Relaxed structures: LaYP2

In LaYP2, every Y atom was replaced by Sc or Lu. Each began in the structure of LaYP2, and the atoms and the lattice relaxed within its symmetry.

LaYP2 (P4/mmm), relaxed in mBEEF (VASP):
{"group": "P4/mmm", "cell": {"a": 4.163, "c": 5.877}, "sites": [["La", "1a", 0, 0, 0], ["P", "1b", 0, 0, 0.5], ["P", "1c", 0.5, 0.5, 0], ["Y", "1d", 0.5, 0.5, 0.5]]}

LaYP2 (P4/mmm), relaxed in HSE12s (our DFT code):
{"group": "P4/mmm", "cell": {"a": 4.156, "c": 5.868}, "sites": [["La", "1a", 0, 0, 0], ["P", "1b", 0, 0, 0.5], ["P", "1c", 0.5, 0.5, 0], ["Y", "1d", 0.5, 0.5, 0.5]]}

LaScP2 (P4/mmm), relaxed in LDA (GPAW):
{"group": "P4/mmm", "cell": {"a": 3.99, "c": 5.593}, "sites": [["La", "1a", 0, 0, 0], ["P", "1b", 0, 0, 0.5], ["P", "1c", 0.5, 0.5, 0], ["Sc", "1d", 0.5, 0.5, 0.5]]}

LaScP2 (P4/mmm), relaxed in mBEEF (VASP):
{"group": "P4/mmm", "cell": {"a": 4.072, "c": 5.722}, "sites": [["La", "1a", 0, 0, 0], ["P", "1b", 0, 0, 0.5], ["P", "1c", 0.5, 0.5, 0], ["Sc", "1d", 0.5, 0.5, 0.5]]}

LaScP2 (P4/mmm), relaxed in HSE06 (our DFT code):
{"group": "P4/mmm", "cell": {"a": 4.064, "c": 5.71}, "sites": [["La", "1a", 0, 0, 0], ["P", "1b", 0, 0, 0.5], ["P", "1c", 0.5, 0.5, 0], ["Sc", "1d", 0.5, 0.5, 0.5]]}

LaScP2 (P4/mmm), relaxed in HSE12s (our DFT code):
{"group": "P4/mmm", "cell": {"a": 4.066, "c": 5.716}, "sites": [["La", "1a", 0, 0, 0], ["P", "1b", 0, 0, 0.5], ["P", "1c", 0.5, 0.5, 0], ["Sc", "1d", 0.5, 0.5, 0.5]]}

LaLuP2 (P4/mmm), relaxed in PBEsol (our DFT code):
{"group": "P4/mmm", "cell": {"a": 4.065, "c": 5.726}, "sites": [["La", "1a", 0, 0, 0], ["Lu", "1d", 0.5, 0.5, 0.5], ["P", "1b", 0, 0, 0.5], ["P", "1c", 0.5, 0.5, 0]]}

LaLuP2 (P4/mmm), relaxed in LDA (GPAW):
{"group": "P4/mmm", "cell": {"a": 4.032, "c": 5.678}, "sites": [["La", "1a", 0, 0, 0], ["Lu", "1d", 0.5, 0.5, 0.5], ["P", "1b", 0, 0, 0.5], ["P", "1c", 0.5, 0.5, 0]]}

LaLuP2 (P4/mmm), relaxed in mBEEF (VASP):
{"group": "P4/mmm", "cell": {"a": 4.115, "c": 5.812}, "sites": [["La", "1a", 0, 0, 0], ["Lu", "1d", 0.5, 0.5, 0.5], ["P", "1b", 0, 0, 0.5], ["P", "1c", 0.5, 0.5, 0]]}

LaLuP2 (P4/mmm), relaxed in HSE06 (our DFT code):
{"group": "P4/mmm", "cell": {"a": 4.121, "c": 5.813}, "sites": [["La", "1a", 0, 0, 0], ["Lu", "1d", 0.5, 0.5, 0.5], ["P", "1b", 0, 0, 0.5], ["P", "1c", 0.5, 0.5, 0]]}

LaLuP2 (P4/mmm), relaxed in HSE12s (our DFT code):
{"group": "P4/mmm", "cell": {"a": 4.125, "c": 5.82}, "sites": [["La", "1a", 0, 0, 0], ["Lu", "1d", 0.5, 0.5, 0.5], ["P", "1b", 0, 0, 0.5], ["P", "1c", 0.5, 0.5, 0]]}

LaScP2 (P4/mmm), held on the lattice of LaYP2, relaxed in PBEsol (our DFT code):
{"group": "P4/mmm", "cell": {"a": 4.107, "c": 5.792}, "sites": [["La", "1a", 0, 0, 0], ["P", "1b", 0, 0, 0.5], ["P", "1c", 0.5, 0.5, 0], ["Sc", "1d", 0.5, 0.5, 0.5]]}

LaScP2 (P4/mmm), held on the lattice of LaYP2, relaxed in LDA (GPAW):
{"group": "P4/mmm", "cell": {"a": 4.077, "c": 5.75}, "sites": [["La", "1a", 0, 0, 0], ["P", "1b", 0, 0, 0.5], ["P", "1c", 0.5, 0.5, 0], ["Sc", "1d", 0.5, 0.5, 0.5]]}

LaScP2 (P4/mmm), held on the lattice of LaYP2, relaxed in r2SCAN (our DFT code):
{"group": "P4/mmm", "cell": {"a": 4.168, "c": 5.882}, "sites": [["La", "1a", 0, 0, 0], ["P", "1b", 0, 0, 0.5], ["P", "1c", 0.5, 0.5, 0], ["Sc", "1d", 0.5, 0.5, 0.5]]}

LaScP2 (P4/mmm), held on the lattice of LaYP2, relaxed in mBEEF (VASP):
{"group": "P4/mmm", "cell": {"a": 4.163, "c": 5.877}, "sites": [["La", "1a", 0, 0, 0], ["P", "1b", 0, 0, 0.5], ["P", "1c", 0.5, 0.5, 0], ["Sc", "1d", 0.5, 0.5, 0.5]]}

LaScP2 (P4/mmm), held on the lattice of LaYP2, relaxed in HSE06 (our DFT code):
{"group": "P4/mmm", "cell": {"a": 4.154, "c": 5.864}, "sites": [["La", "1a", 0, 0, 0], ["P", "1b", 0, 0, 0.5], ["P", "1c", 0.5, 0.5, 0], ["Sc", "1d", 0.5, 0.5, 0.5]]}

LaScP2 (P4/mmm), held on the lattice of LaYP2, relaxed in HSE12s (our DFT code):
{"group": "P4/mmm", "cell": {"a": 4.156, "c": 5.868}, "sites": [["La", "1a", 0, 0, 0], ["P", "1b", 0, 0, 0.5], ["P", "1c", 0.5, 0.5, 0], ["Sc", "1d", 0.5, 0.5, 0.5]]}
